Crystal record: Na3CoF6 (P21/c)

The starting structure is Materials Project mp-1210465.

Method
VASP relaxed the atoms and the lattice in PBE+U, with PBE PAW potentials (F, Na_pv, Co), a 520 eV cutoff, Gaussian smearing of 0.05 eV, U = 3.32 eV on Co d and 5×4×3 k-points along the computed cell's own vectors. r2SCAN was run once at that geometry, with no U, from the same starting spins. The spins are collinear and spin–orbit coupling is left out, so no moment has an orbital part. An atom's moment is the part within a sphere round it, so the atoms' moments needn't add up to the cell's. In a test, such moments on V to Ni lay typically 0.2 to 0.4 μB from measured ordered moments. In a test, a search of spin orders like the one below ended with antiparallel spins for three in four known antiferromagnets, and with parallel ones for seven in eight ferromagnets.

Computing times, on virtual CPUs of a shared Intel Xeon server
Method | k-points | Work | Runs | Total CPU time
PBE+U (VASP) | 5×4×3 | 1 cell of 20 atoms, relaxed | 13 | 21 h
r2SCAN (VASP) | 5×4×3 | 1 cell of 20 atoms, fixed geometry | 1 | 2 h
A total includes any relaxation, mostly from another method's geometry, and further runs for band edges, spin states, other properties or references, whose cells and meshes can differ.

The PBE+U formation energy is against the pure elements, each relaxed by the same method but with no U on Co. It includes the fitted corrections of Wang et al. (2021) that the Materials Project uses: −0.462 eV for each F and −1.638 eV for each Co. In a test on known compounds, such values lay typically 0.05 eV per atom from measured enthalpies, and over 0.18 in one case of ten. It doesn't show whether the crystal is stable against other compounds.

Structure
The crystal is monoclinic (P21/c). Its 20-atom cell in fractional coordinates:
a, b, c = 5.56, 5.812, 9.636 Å; α, β, γ = 90°, 124.26°, 90°
F 0.2486 0.2247 0.576
F 0.7514 0.7753 0.424
F 0.7514 0.7247 0.924
F 0.2486 0.2753 0.076
F 0.1001 0.5551 0.7202
F 0.8999 0.4449 0.2798
F 0.8999 0.0551 0.7798
F 0.1001 0.9449 0.2202
F 0.3344 0.6815 0.5506
F 0.6656 0.3185 0.4494
F 0.6656 0.1815 0.9494
F 0.3344 0.8185 0.0506
Na 0.2828 0.9416 0.758
Na 0.7172 0.0584 0.242
Na 0.7172 0.4416 0.742
Na 0.2828 0.5584 0.258
Na 0.5 0.5 0
Na 0.5 0 0.5
Co 0 0.5 0.5
Co 0 0 0

Spin moments in μB, in the same order of atoms:
PBE+U: 0.09 0.09 0.09 0.09 0.13 0.13 0.13 0.13 0.10 0.10 0.10 0.10 0.00 0.00 0.00 0.00 0.00 0.00 3.27 3.27
r2SCAN: 0.10 0.10 0.10 0.10 0.14 0.14 0.14 0.14 0.10 0.10 0.10 0.10 0.00 0.00 0.00 0.00 0.00 0.00 3.24 3.24

Results
Property | Method and value
Net spin moment of the 20-atom cell | PBE+U gives 8.00 μB, r2SCAN gives 8.00 μB
Formation energy | PBE+U gives −2.733 eV/atom
Volume | PBE+U gives 12.87 Å³ per atom

In PBE+U the state given has parallel spins, and a gap at the computed k-points. Its spins started with sizes of 4 μB on Co. The crystal was first relaxed from a start with parallel spins, and one other pattern of signs was then tried at that geometry. The first state is the one given. The other had antiparallel spins that cancel, and lay within 1 meV per atom of Co of it, above or below. So small a difference leaves the true order open. The same was done from low starting moments on Co, which ended 25 meV per atom higher, with no moment on Co. The relaxation kept the symmetry of the atoms and their starting spins. Any distortions of under 0.02 Å were then averaged out.